Relaxed structures: KLiTa2O6

In KLiTa2O6, every K atom was replaced by Na or Rb. Each began in the structure of KLiTa2O6, and the atoms and the lattice relaxed within its symmetry.

RbLiTa2O6 (R32), held on the lattice of KLiTa2O6, relaxed in PBEsol (VASP):
{"group": "R32", "cell": {"a": 5.497, "c": 13.756}, "sites": [["Li", "3a", 0, 0, 0], ["O", "9d", 0, 0.5798, 0], ["O", "9e", 0, 0.4782, 0.5], ["Rb", "3b", 0, 0, 0.5], ["Ta", "6c", 0, 0, 0.2511]]}
